Relaxed structures: TaNiAl2

Films of TaNiAl2 with (110) faces were cut to different thicknesses. Each has the bulk's composition, and bare surfaces. Indices refer to the conventional cell of the ordered crystal (P4/mmm). The in-plane lattice was held at the bulk's, and all atoms relaxed.

TaNiAl2 (P4/mmm), relaxed in PBEsol:
{"group": "P4/mmm", "cell": {"a": 2.838, "c": 6.945}, "sites": [["Al", "2h", 0.5, 0.5, 0.2925], ["Ni", "1b", 0, 0, 0.5], ["Ta", "1a", 0, 0, 0]]}

TaNiAl2 (P4/mmm), relaxed in r2SCAN+rVV10:
{"group": "P4/mmm", "cell": {"a": 2.844, "c": 6.922}, "sites": [["Al", "2h", 0.5, 0.5, 0.2937], ["Ni", "1b", 0, 0, 0.5], ["Ta", "1a", 0, 0, 0]]}

The (110) surface of TaNiAl2 (P4/mmm), 4.0 Å film, relaxed in r2SCAN:
8
Lattice="6.9375 0 0 0 4.0299 0 0 0 15.0065" pbc="T T F"
Al 2.082 0 6.475
Al 4.855 0 6.475
Ni 3.469 2.015 6.529
Ta 0 2.015 6.604
Ta 0 0 8.403
Ni 3.469 0 8.478
Al 2.082 2.015 8.532
Al 4.855 2.015 8.532

The (110) surface of TaNiAl2 (P4/mmm), 4.0 Å film, relaxed in PBEsol:
8
Lattice="6.9452 0 0 0 4.013 0 0 0 15.0065" pbc="T T F"
Al 2.073 0 6.464
Al 4.872 0 6.464
Ni 3.473 2.006 6.544
Ta 0 2.006 6.61
Ta 0 0 8.397
Ni 3.473 0 8.463
Al 2.073 2.006 8.543
Al 4.872 2.006 8.543

The (110) surface of TaNiAl2 (P4/mmm), 4.0 Å film, relaxed in r2SCAN+rVV10:
8
Lattice="6.9219 0 0 0 4.0217 0 0 0 15.0065" pbc="T T F"
Al 2.076 0 6.47
Al 4.846 0 6.47
Ni 3.461 2.011 6.535
Ta 0 2.011 6.602
Ta 0 0 8.404
Ni 3.461 0 8.471
Al 2.076 2.011 8.537
Al 4.846 2.011 8.537

The (110) surface of TaNiAl2 (P4/mmm), 6.0 Å film, relaxed in r2SCAN:
12
Lattice="6.9375 0 0 0 4.0299 0 0 0 17.013" pbc="T T F"
Al 2.047 0 6.436
Al 4.89 0 6.436
Ta 0 2.015 6.558
Ni 3.469 2.015 6.591
Ta 0 0 8.507
Ni 3.469 0 8.507
Al 2.032 2.015 8.507
Al 4.905 2.015 8.507
Ni 3.469 2.015 10.422
Ta 0 2.015 10.455
Al 2.047 0 10.577
Al 4.89 0 10.577

The (110) surface of TaNiAl2 (P4/mmm), 6.0 Å film, relaxed in PBEsol:
12
Lattice="6.9452 0 0 0 4.013 0 0 0 17.013" pbc="T T F"
Al 2.043 0 6.439
Al 4.903 0 6.439
Ta 0 2.006 6.575
Ni 3.473 2.006 6.601
Ta 0 0 8.507
Ni 3.473 0 8.507
Al 2.029 2.006 8.507
Al 4.916 2.006 8.507
Ta 0 2.006 10.438
Ni 3.473 2.006 10.412
Al 2.043 0 10.574
Al 4.903 0 10.574

The (110) surface of TaNiAl2 (P4/mmm), 6.0 Å film, relaxed in r2SCAN+rVV10:
12
Lattice="6.9219 0 0 0 4.0217 0 0 0 17.013" pbc="T T F"
Al 2.042 0 6.434
Al 4.88 0 6.434
Ta 0 2.011 6.558
Ni 3.461 2.011 6.595
Ta 0 0 8.507
Ni 3.461 0 8.507
Al 2.027 2.011 8.507
Al 4.895 2.011 8.507
Ni 3.461 2.011 10.418
Ta 0 2.011 10.455
Al 2.042 0 10.579
Al 4.88 0 10.579

The (110) surface of TaNiAl2 (P4/mmm), 8.0 Å film, relaxed in r2SCAN:
16
Lattice="6.9375 0 0 0 4.0299 0 0 0 19.0195" pbc="T T F"
Al 2.067 0 6.425
Al 4.87 0 6.425
Ta 0 2.015 6.563
Ni 3.469 2.015 6.582
Ta 0 0 8.446
Ni 3.469 0 8.522
Al 2.039 2.015 8.494
Al 4.899 2.015 8.494
Al 2.039 0 10.526
Al 4.899 0 10.526
Ni 3.469 2.015 10.497
Ta 0 2.015 10.573
Ni 3.469 0 12.438
Ta 0 0 12.456
Al 2.067 2.015 12.594
Al 4.87 2.015 12.594

The (110) surface of TaNiAl2 (P4/mmm), 8.0 Å film, relaxed in PBEsol:
16
Lattice="6.9452 0 0 0 4.013 0 0 0 19.0195" pbc="T T F"
Al 2.062 0 6.429
Al 4.883 0 6.429
Ta 0 2.006 6.58
Ni 3.473 2.006 6.597
Ta 0 0 8.451
Ni 3.473 0 8.524
Al 2.034 2.006 8.5
Al 4.911 2.006 8.5
Al 2.034 0 10.519
Al 4.911 0 10.519
Ni 3.473 2.006 10.495
Ta 0 2.006 10.569
Ta 0 0 12.439
Ni 3.473 0 12.423
Al 2.062 2.006 12.591
Al 4.883 2.006 12.591

The (110) surface of TaNiAl2 (P4/mmm), 8.0 Å film, relaxed in r2SCAN+rVV10:
16
Lattice="6.9219 0 0 0 4.0217 0 0 0 19.0195" pbc="T T F"
Al 2.061 0 6.424
Al 4.861 0 6.424
Ta 0 2.011 6.565
Ni 3.461 2.011 6.588
Ta 0 0 8.45
Ni 3.461 0 8.522
Al 2.033 2.011 8.496
Al 4.889 2.011 8.496
Al 2.033 0 10.523
Al 4.889 0 10.523
Ni 3.461 2.011 10.498
Ta 0 2.011 10.57
Ni 3.461 0 12.432
Ta 0 0 12.455
Al 2.061 2.011 12.595
Al 4.861 2.011 12.595

The (110) surface of TaNiAl2 (P4/mmm), 10.0 Å film, relaxed in r2SCAN:
20
Lattice="6.9375 0 0 0 4.0299 0 0 0 21.026" pbc="T T F"
Al 2.061 0 6.44
Al 4.877 0 6.44
Ta 0 2.015 6.572
Ni 3.469 2.015 6.576
Ta 0 0 8.482
Ni 3.469 0 8.527
Al 2.039 2.015 8.487
Al 4.899 2.015 8.487
Al 2.033 0 10.513
Al 4.904 0 10.513
Ta 0 2.015 10.513
Ni 3.469 2.015 10.513
Ta 0 0 12.544
Ni 3.469 0 12.499
Al 2.039 2.015 12.539
Al 4.899 2.015 12.539
Ta 0 2.015 14.454
Ni 3.469 2.015 14.45
Al 2.061 0 14.586
Al 4.877 0 14.586

The (110) surface of TaNiAl2 (P4/mmm), 10.0 Å film, relaxed in PBEsol:
20
Lattice="6.9452 0 0 0 4.013 0 0 0 21.026" pbc="T T F"
Al 2.056 0 6.446
Al 4.889 0 6.446
Ta 0 2.006 6.593
Ni 3.473 2.006 6.596
Ta 0 0 8.488
Ni 3.473 0 8.533
Al 2.035 2.006 8.498
Al 4.91 2.006 8.498
Al 2.028 0 10.513
Al 4.917 0 10.513
Ta 0 2.006 10.513
Ni 3.473 2.006 10.513
Ta 0 0 12.538
Ni 3.473 0 12.493
Al 2.035 2.006 12.528
Al 4.91 2.006 12.528
Ta 0 2.006 14.433
Ni 3.473 2.006 14.43
Al 2.056 0 14.58
Al 4.889 0 14.58

The (110) surface of TaNiAl2 (P4/mmm), 10.0 Å film, relaxed in r2SCAN+rVV10:
20
Lattice="6.9219 0 0 0 4.0217 0 0 0 21.026" pbc="T T F"
Al 2.055 0 6.441
Al 4.867 0 6.441
Ta 0 2.011 6.576
Ni 3.461 2.011 6.583
Ta 0 0 8.486
Ni 3.461 0 8.529
Al 2.034 2.011 8.491
Al 4.888 2.011 8.491
Al 2.029 0 10.513
Al 4.893 0 10.513
Ta 0 2.011 10.513
Ni 3.461 2.011 10.513
Ta 0 0 12.54
Ni 3.461 0 12.497
Al 2.034 2.011 12.535
Al 4.888 2.011 12.535
Ni 3.461 2.011 14.443
Ta 0 2.011 14.451
Al 2.055 0 14.585
Al 4.867 0 14.585
